Ag3Au3Sn2 (R3m)

Ag3Au3Sn2 was derived from Ag3Cu3Sn2 (R3m; itself made from Cu3Sn by substitution) by replacing Cu by Au.

We optimised the atoms and lattice with plane-wave PBE in VASP, keeping the symmetry. For comparison we relaxed it with the machine-learned potential SevenNet-l3i5.

Computing times, on virtual CPUs of a shared server
Method | k-points | One run
PBE (VASP) | 9×9×9 | 2 min on 4 CPUs
LAK (VASP) | 9×9×9 | 3.9 min on 16 CPUs
SevenNet-l3i5 | n/a | under 1 s on 1 CPU
One run is the wall time to compute the 8-atom cell from scratch, at fixed geometry with those k-points, plus any analysis of its bands, orbitals and charges, which differs between methods.

A machine-learned potential finds that this structure, once disturbed, distorts and gains at least 15 meV per atom. The density of states is a broadened average over interpolated bands, and can be 20% or more from the value at the Fermi level itself.

The crystal is trigonal, R3m (No. 160, hexagonal axes), with a = 4.815 Å, c = 23.684 Å. Its sites are Au 3a (0, 0, 0.1260), 3a (0, 0, 0.3703), 3a (0, 0, 0.8800); Ag 3a (0, 0, 0.7511), 3a (0, 0, 0.2484), 3a (0, 0, 0.6238); Sn 3a (0, 0, 0.0033), 3a (0, 0, 0.4971).

Method | Formation energy (eV/atom) | Volume per atom (Å³) | Density of states at E_F (states/eV per atom)
PBE | −0.065 | 19.81 | 0.22
SevenNet-l3i5 | −0.038 | 19.78 | n/a

It has no band gap in PBE.

At 0 K, SevenNet-l3i5 finds a vibration that is very soft or unstable.